Crystal record: Ti5NbC3N3 (Cm)

The starting structure is that of TiN (Fm-3m), with 1/2 of the N replaced by C and 1/6 of the Ti replaced by Nb in one ordered arrangement.

How was it computed?
r2SCAN: meta-GGA DFT (VASP), gave the structure
PET-OMat-S: machine-learned potential, relaxed for itself

Computing times, on virtual CPUs of a shared Intel Xeon server
Method | k-points | One run
r2SCAN (VASP) | 11×11×4 | 3.6 min on 12 CPUs
PET-OMat-S | n/a | under 1 s on 1 CPU
One run is the wall time to compute the 12-atom cell from scratch, at fixed geometry with those k-points, plus any analysis of its bands, orbitals and charges, which differs between methods.

The formation energy's elemental references include diamond-cubic C. The density of states is a broadened average over interpolated bands, and can be 20% or more from the value at the Fermi level itself. The k-mesh alone can make changes of about 3% in the density of states, so its trend here is hardly resolved.

Where are the atoms?
The crystal is monoclinic (Cm). Its primitive cell in POSCAR format:
Ti5NbC3N3
1.0
5.0641 -1.5243 -0.004
5.0641 1.5243 -0.004
-3.6893 0 7.8196
C N Ti Nb
3 3 5 1
Direct
0.9972 0.9972 0.2462
0.3325 0.3325 0.4131
0.6652 0.6652 0.5839
0.6633 0.6633 0.0791
0.008 0.008 0.7574
0.3339 0.3339 0.9204
0.9994 0.9994 0.0082
0.3319 0.3319 0.1706
0.6653 0.6653 0.3322
0.0019 0.0019 0.4972
0.6685 0.6685 0.8322
0.3329 0.3329 0.6596

What does the calculation predict?
Property | Method and value
Formation energy (eV/atom) | r2SCAN gives −1.452, PET-OMat-S gives −1.262
Bulk modulus (GPa) | PET-OMat-S gives 257
Density of states within 0.4 eV of E_F (states/eV per atom) | r2SCAN gives 0.32

What is known of its stability?
At 0 K, PET-OMat-S finds no imaginary vibration in a supercell of 48 atoms.